Relaxed structures: LiAsSe2

Films of LiAsSe2 with (110) faces were cut to different thicknesses. Each has the bulk's composition, and bare surfaces. The in-plane lattice was held at the bulk's, and all atoms relaxed.

The (110) surface of LiAsSe2 (C2/m), 5.4 Å film, relaxed in PBEsol (Quantum ESPRESSO):
8
Lattice="5.5666 0.0007 0 -0.2134 5.4266 0 0 0 15.7319" pbc="T T F"
Se 0.079 1.36 6.334
Se 2.722 4.094 6.594
As 3.325 1.252 6.689
Li -0.032 4.056 6.796
Li 0.246 1.366 8.935
As 2.456 4.171 9.043
Se 3.059 1.329 9.138
Se 0.135 4.062 9.398

The (110) surface of LiAsSe2 (C2/m), 10.9 Å film, relaxed in PBEsol (Quantum ESPRESSO):
16
Lattice="5.5666 0.0007 0 -0.2134 5.4266 0 0 0 21.1612" pbc="T T F"
Se 0.015 1.372 6.366
Se 2.675 4.177 6.522
As 3.267 1.247 6.671
Li -0.083 4.073 6.682
As 2.405 3.983 8.98
Li 0.155 1.327 9.136
Se 2.904 1.463 9.125
Se 0.06 4.04 9.275
Se 0.369 1.38 11.886
Se 3.091 3.958 12.036
Li 0.274 4.093 12.025
As 3.59 1.438 12.181
Li 0.512 1.347 14.479
As 2.728 4.173 14.491
Se 3.32 1.243 14.639
Se 0.413 4.048 14.795

The (110) surface of LiAsSe2 (C2/m), 16.3 Å film, relaxed in PBEsol (Quantum ESPRESSO):
24
Lattice="5.5666 0.0007 0 -0.2134 5.4266 0 0 0 26.5905" pbc="T T F"
Se -0.035 1.356 6.353
Se 2.628 4.159 6.512
As 3.218 1.223 6.666
Li -0.133 4.058 6.657
As 2.36 3.972 8.979
Li 0.117 1.313 9.135
Se 2.867 1.447 9.126
Se 0.009 4.025 9.249
Se 0.348 1.368 11.899
Li 0.204 4.067 11.944
Se 2.991 4.099 11.978
As 3.582 1.267 12.119
As 2.628 4.151 14.471
Se 3.218 1.32 14.612
Li 0.439 1.351 14.647
Se 0.295 4.05 14.692
Se 0.633 1.393 17.342
Se 3.343 3.971 17.464
Li 0.525 4.105 17.456
As 3.849 1.447 17.612
Li 0.775 1.36 19.934
As 2.991 4.195 19.925
Se 3.581 1.259 20.079
Se 0.678 4.062 20.238
